Relaxed structures: MgY4AuZn2

One point defect at a time was put into MgY4AuZn2: Mg vacancy; Y-on-Mg antisite. The perfect cell has 32 atoms. Its lattice was held, and the atoms relaxed.

MgY4AuZn2 (R-3m), relaxed in r2SCAN:
{"group": "R-3m", "cell": {"a": 5.123, "c": 25.142}, "sites": [["Au", "3b", 0, 0, 0.5], ["Mg", "3a", 0, 0, 0], ["Y", "6c", 0, 0, 0.1298], ["Y", "6c", 0, 0, 0.3816], ["Zn", "6c", 0, 0, 0.2606]]}

MgY4AuZn2 (R-3m), relaxed in PBEsol:
{"group": "R-3m", "cell": {"a": 5.062, "c": 24.863}, "sites": [["Au", "3b", 0, 0, 0.5], ["Mg", "3a", 0, 0, 0], ["Y", "6c", 0, 0, 0.1292], ["Y", "6c", 0, 0, 0.381], ["Zn", "6c", 0, 0, 0.2601]]}

A neutral Mg vacancy in MgY4AuZn2 (R-3m), 32-atom cell, relaxed in r2SCAN:
{"group": "R-3m", "cell": {"a": 10.247, "c": 25.142}, "sites": [["Au", "3b", 0, 0, 0.5], ["Au", "9d", 0, 0.5, 0.5], ["Mg", "9e", 0, 0.5, 0], ["Y", "6c", 0, 0, 0.1272], ["Y", "6c", 0, 0, 0.3805], ["Y", "18h", 0.0046, 0.5023, 0.8709], ["Y", "18h", 0.0128, 0.5064, 0.6206], ["Zn", "6c", 0, 0, 0.2616], ["Zn", "18h", 0.007, 0.5035, 0.2576]]}

A neutral Mg vacancy in MgY4AuZn2 (R-3m), 32-atom cell, relaxed in PBEsol:
{"group": "R-3m", "cell": {"a": 10.125, "c": 24.863}, "sites": [["Au", "3b", 0, 0, 0.5], ["Au", "9d", 0, 0.5, 0.5], ["Mg", "9e", 0, 0.5, 0], ["Y", "6c", 0, 0, 0.1265], ["Y", "6c", 0, 0, 0.3798], ["Y", "18h", 0.0048, 0.5024, 0.8714], ["Y", "18h", 0.0128, 0.5064, 0.6212], ["Zn", "6c", 0, 0, 0.2609], ["Zn", "18h", 0.0081, 0.5041, 0.2569]]}

A neutral Y-on-Mg antisite in MgY4AuZn2 (R-3m), 32-atom cell, relaxed in r2SCAN:
32
Lattice="10.2469 0 0 5.1234 -8.874 0 -5.1234 2.958 -8.3807" pbc="T T T"
Mg 5.225 -5.909 -8.377
Y 4.836 2.91 -8.359
Mg 7.689 -1.504 -8.338
Y -2.514 1.484 -7.225
Y 5.1 -2.953 -7.132
Y 0.037 -2.882 -7.142
Y 2.451 1.402 -6.946
Zn 7.728 -4.46 -6.642
Zn 5.129 0.069 -6.594
Zn 2.506 -4.471 -6.476
Zn -0.076 -0.007 -6.536
Y 5.081 -5.875 -5.107
Y 2.58 -1.517 -5.111
Y 7.654 -1.473 -5.093
Y 10.267 -5.902 -5.011
Au -2.561 1.493 -4.309
Au 0.006 -2.951 -4.213
Au 5.139 -2.947 -4.178
Au 7.683 -7.392 -4.02
Y 7.645 -4.438 -3.265
Y 0.018 0.009 -3.341
Y 5.083 -0.024 -3.257
Y 2.592 -4.395 -3.247
Zn 2.514 -1.427 -1.864
Zn 5.137 -5.97 -1.805
Zn 10.174 -5.922 -1.817
Zn 7.723 -1.445 -1.704
Y 12.722 -7.299 -1.379
Y 10.288 -3.035 -1.281
Y 5.098 -2.957 -1.224
Y 7.72 -7.379 -1.111
Mg 7.712 -4.37 -0.016

A neutral Y-on-Mg antisite in MgY4AuZn2 (R-3m), 32-atom cell, relaxed in PBEsol:
32
Lattice="10.1248 0 0 5.0624 -8.7683 0 -5.0624 2.9228 -8.2876" pbc="T T T"
Mg 5.176 -5.836 -8.284
Y 4.722 2.874 -8.261
Mg 7.604 -1.491 -8.241
Y -2.498 1.478 -7.188
Y 0.047 -2.868 -7.087
Y 5.039 -2.915 -7.07
Y 2.432 1.38 -6.867
Zn 7.625 -4.397 -6.557
Zn 5.08 0.054 -6.493
Zn 2.504 -4.414 -6.364
Zn -0.088 -0.008 -6.447
Y 5.03 -5.818 -5.063
Y 2.54 -1.489 -5.068
Y 7.564 -1.457 -5.05
Y 10.136 -5.833 -4.99
Au -2.532 1.48 -4.294
Au 0.01 -2.916 -4.166
Au 5.058 -2.917 -4.129
Au 7.59 -7.31 -3.944
Y 0.01 0.006 -3.267
Y 2.548 -4.35 -3.197
Y 7.561 -4.381 -3.216
Y 5.033 -0.015 -3.208
Zn 2.514 -1.41 -1.888
Zn 5.09 -5.879 -1.814
Zn 10.043 -5.85 -1.81
Zn 7.618 -1.436 -1.698
Y 12.584 -7.209 -1.367
Y 10.177 -2.978 -1.24
Y 5.038 -2.923 -1.19
Y 7.617 -7.302 -1.059
Mg 7.625 -4.317 -0.021
